Relaxed structures: Pd5Zn

In Pd5Zn, every Zn atom was replaced by Li, Mn or Hf. Each began in the structure of Pd5Zn, and the atoms and the lattice relaxed within its symmetry.

Pd5Zn (Cmmm), relaxed in PBEsol (our DFT code):
{"group": "Cmmm", "cell": {"a": 3.816, "b": 11.557, "c": 3.89}, "sites": [["Pd", "2a", 0, 0, 0], ["Pd", "4i", 0, 0.3346, 0], ["Pd", "4j", 0, 0.1638, 0.5], ["Zn", "2c", 0, 0.5, 0.5]]}

Pd5Zn (Cmmm), relaxed in optB86b-vdW (VASP):
{"group": "Cmmm", "cell": {"a": 3.839, "b": 11.658, "c": 3.926}, "sites": [["Pd", "2a", 0, 0, 0], ["Pd", "4i", 0, 0.3346, 0], ["Pd", "4j", 0, 0.1637, 0.5], ["Zn", "2c", 0, 0.5, 0.5]]}

Pd5Zn (Cmmm), relaxed in r2SCAN+rVV10 (our DFT code):
{"group": "Cmmm", "cell": {"a": 3.813, "b": 11.597, "c": 3.914}, "sites": [["Pd", "2a", 0, 0, 0], ["Pd", "4i", 0, 0.335, 0], ["Pd", "4j", 0, 0.1634, 0.5], ["Zn", "2c", 0, 0.5, 0.5]]}

Pd5Zn (Cmmm), relaxed in HSE06 (our DFT code):
{"group": "Cmmm", "cell": {"a": 3.751, "b": 11.85, "c": 3.974}, "sites": [["Pd", "2a", 0, 0, 0], ["Pd", "4i", 0, 0.3349, 0], ["Pd", "4j", 0, 0.1639, 0.5], ["Zn", "2c", 0, 0.5, 0.5]]}

Pd5Li (Cmmm), relaxed in r2SCAN+rVV10 (our DFT code):
{"group": "Cmmm", "cell": {"a": 3.829, "b": 11.645, "c": 3.835}, "sites": [["Li", "2c", 0, 0.5, 0.5], ["Pd", "2a", 0, 0, 0], ["Pd", "4i", 0, 0.3349, 0], ["Pd", "4j", 0, 0.1626, 0.5]]}

Pd5Li (Cmmm), relaxed in HSE06 (our DFT code):
{"group": "Cmmm", "cell": {"a": 3.836, "b": 11.742, "c": 3.861}, "sites": [["Li", "2c", 0, 0.5, 0.5], ["Pd", "2a", 0, 0, 0], ["Pd", "4i", 0, 0.3349, 0], ["Pd", "4j", 0, 0.1624, 0.5]]}

Pd5Mn (Cmmm), spin-polarized, relaxed in optB86b-vdW (VASP):
{"group": "Cmmm", "cell": {"a": 3.876, "b": 11.689, "c": 3.897}, "sites": [["Mn", "2c", 0, 0.5, 0.5], ["Pd", "2a", 0, 0, 0], ["Pd", "4i", 0, 0.3346, 0], ["Pd", "4j", 0, 0.1634, 0.5]]}

Pd5Hf (Cmmm), held on the lattice of Pd5Zn, relaxed in r2SCAN (our DFT code):
{"group": "Cmmm", "cell": {"a": 3.828, "b": 11.653, "c": 3.935}, "sites": [["Hf", "2c", 0, 0.5, 0.5], ["Pd", "2a", 0, 0, 0], ["Pd", "4i", 0, 0.3328, 0], ["Pd", "4j", 0, 0.1643, 0.5]]}

Pd5Hf (Cmmm), held on the lattice of Pd5Zn, relaxed in PBEsol (our DFT code):
{"group": "Cmmm", "cell": {"a": 3.816, "b": 11.558, "c": 3.891}, "sites": [["Hf", "2c", 0, 0.5, 0.5], ["Pd", "2a", 0, 0, 0], ["Pd", "4i", 0, 0.3326, 0], ["Pd", "4j", 0, 0.1648, 0.5]]}

Pd5Hf (Cmmm), held on the lattice of Pd5Zn, relaxed in r2SCAN+rVV10 (our DFT code):
{"group": "Cmmm", "cell": {"a": 3.813, "b": 11.597, "c": 3.914}, "sites": [["Hf", "2c", 0, 0.5, 0.5], ["Pd", "2a", 0, 0, 0], ["Pd", "4i", 0, 0.3327, 0], ["Pd", "4j", 0, 0.1645, 0.5]]}

Pd5Hf (Cmmm), held on the lattice of Pd5Zn, relaxed in HSE06 (our DFT code):
{"group": "Cmmm", "cell": {"a": 3.751, "b": 11.85, "c": 3.974}, "sites": [["Hf", "2c", 0, 0.5, 0.5], ["Pd", "2a", 0, 0, 0], ["Pd", "4i", 0, 0.3331, 0], ["Pd", "4j", 0, 0.1636, 0.5]]}
